Relaxed structures: In3Ga4Sb7

One point defect at a time was put into In3Ga4Sb7: Ga vacancy (site 1 of 4); In vacancy (site 2 of 3). The perfect cell has 28 atoms. Its lattice was held, and the atoms relaxed.

In3Ga4Sb7 (P1), relaxed in r2SCAN:
28
Lattice="7.3955 2.2311 -0.0035 0 8.9243 0 -1.351 -4.4621 13.342" pbc="T T T"
Sb 6.668 4.462 1.447
Sb 6.668 8.924 1.447
Ga 4.052 4.462 1.802
Ga 4.052 8.924 1.802
Sb 3.438 2.23 3.16
Sb 3.438 6.692 3.16
In 0.715 2.232 3.871
In 0.715 6.694 3.871
Sb 0.066 0.001 5.44
Sb 0.066 4.463 5.44
In 4.657 2.231 5.719
In 4.657 6.693 5.719
Sb 3.918 -0.001 7.259
Sb 3.918 4.461 7.259
Ga 1.308 0.001 7.785
Ga 1.308 4.463 7.785
Sb 0.61 -2.231 9.12
Sb 0.61 2.231 9.12
Ga 5.344 0 9.505
Ga 5.344 4.462 9.505
Sb 4.651 2.23 10.826
Sb 4.651 6.692 10.826
Ga 2.037 -2.231 11.39
Ga 2.037 2.231 11.39
Sb 1.464 -0.001 12.78
Sb 1.464 4.461 12.78
In -1.327 0.001 13.274
In -1.327 4.463 13.274

A neutral Ga vacancy (site 1 of 4) in In3Ga4Sb7 (P1), 28-atom cell, relaxed in r2SCAN:
27
Lattice="7.3955 2.2311 -0.0035 0 8.9243 0 -1.351 -4.4621 13.342" pbc="T T T"
In 7.383 6.799 0.016
In 7.373 11.011 -0.003
Sb 6.678 4.442 1.428
Sb 6.223 8.91 1.617
Ga 4.062 4.481 1.853
Sb 3.568 6.879 2.933
Sb 3.563 2.127 3.012
In 0.791 6.73 3.696
In 0.829 2.2 3.816
Sb 0.113 -0.023 5.42
Sb 0.147 4.493 5.357
In 4.676 2.242 5.63
In 4.684 6.727 5.586
Sb 3.952 0.009 7.241
Sb 3.947 4.494 7.2
Ga 1.333 -0.009 7.8
Ga 1.323 4.47 7.756
Sb 0.616 2.249 9.133
Sb 0.608 -2.251 9.157
Ga 5.329 -0.013 9.54
Ga 5.332 4.472 9.498
Sb 4.635 2.249 10.858
Sb 4.59 6.673 10.872
Ga 1.952 -2.333 11.513
Ga 2.016 2.277 11.46
Sb 1.444 0.006 12.813
Sb 1.48 4.394 13.058

A neutral Ga vacancy (site 1 of 4) in In3Ga4Sb7 (P1), 28-atom cell, relaxed in PBEsol:
27
Lattice="7.3657 2.2215 -0.0016 0 8.886 0 -1.3421 -4.443 13.2822" pbc="T T T"
In 7.356 6.783 0.028
In 0.013 8.726 0.027
Sb 6.641 4.421 1.429
Sb 6.089 8.872 1.591
Ga 4.027 4.46 1.882
Sb 3.544 6.917 2.863
Sb 3.554 2.048 2.959
In 0.76 6.711 3.621
In 0.834 2.188 3.798
Sb 0.143 4.489 5.308
Sb 0.111 -0.036 5.394
In 4.656 6.715 5.52
In 4.65 2.231 5.579
Sb 3.935 4.485 7.144
Sb 3.946 0.01 7.21
Ga 1.32 4.456 7.709
Ga 1.337 -0.014 7.775
Sb 0.624 -2.248 9.141
Sb 0.622 2.245 9.099
Ga 5.314 4.456 9.444
Ga 5.322 -0.016 9.507
Sb 4.62 2.242 10.814
Sb 4.593 6.64 10.848
Ga 2.011 2.274 11.43
Ga 1.963 -2.338 11.5
Sb 1.443 0.003 12.772
Sb 1.539 4.362 13.099

A neutral In vacancy (site 2 of 3) in In3Ga4Sb7 (P1), 28-atom cell, relaxed in r2SCAN:
27
Lattice="7.3955 2.2311 -0.0035 0 8.9243 0 -1.351 -4.4621 13.342" pbc="T T T"
In 7.386 6.792 0.022
In -0.005 8.796 0.089
Sb 6.647 4.472 1.481
Ga 4.014 4.524 1.862
Ga 4.136 8.835 1.871
Sb 6.847 8.878 1.871
Sb 3.411 2.215 3.154
Sb 3.091 6.709 3.187
In 0.67 2.245 3.964
Sb 0.144 4.836 5.174
Sb 0.155 -0.287 5.258
In 4.705 6.721 5.562
In 4.757 2.205 5.682
Sb 3.95 4.493 7.202
Sb 3.923 -0.023 7.269
Ga 1.265 4.491 7.603
Ga 1.271 -0.022 7.674
Sb 0.613 2.252 9.023
Sb 0.633 -2.241 9.097
Ga 5.361 -0.019 9.534
Ga 5.343 4.467 9.482
Sb 4.656 2.246 10.855
Sb 4.668 6.669 10.898
Ga 2.027 -2.248 11.41
Ga 2.014 2.24 11.355
Sb 1.438 0.009 12.787
Sb 1.468 4.45 12.831

A neutral In vacancy (site 2 of 3) in In3Ga4Sb7 (P1), 28-atom cell, relaxed in PBEsol:
27
Lattice="7.3657 2.2215 -0.0016 0 8.886 0 -1.3421 -4.443 13.2822" pbc="T T T"
In 7.347 6.784 0.053
In -0.012 8.736 0.132
Sb 6.603 4.457 1.492
Ga 3.972 4.522 1.871
Ga 4.114 8.778 1.891
Sb 6.842 8.828 1.976
Sb 3.384 2.203 3.141
Sb 2.99 6.681 3.206
In 0.652 2.23 3.964
Sb 0.164 4.887 5.064
Sb 0.183 -0.362 5.168
In 4.706 6.703 5.509
In 4.765 2.189 5.64
Sb 3.923 -0.027 7.242
Sb 3.953 4.478 7.151
Ga 1.268 4.487 7.518
Ga 1.269 -0.029 7.602
Sb 0.624 2.248 8.946
Sb 0.645 -2.233 9.045
Ga 5.336 4.45 9.436
Ga 5.356 -0.019 9.511
Sb 4.642 2.244 10.822
Sb 4.66 6.631 10.874
Ga 2 2.236 11.291
Ga 2.021 -2.241 11.364
Sb 1.423 0.015 12.731
Sb 1.459 4.425 12.793
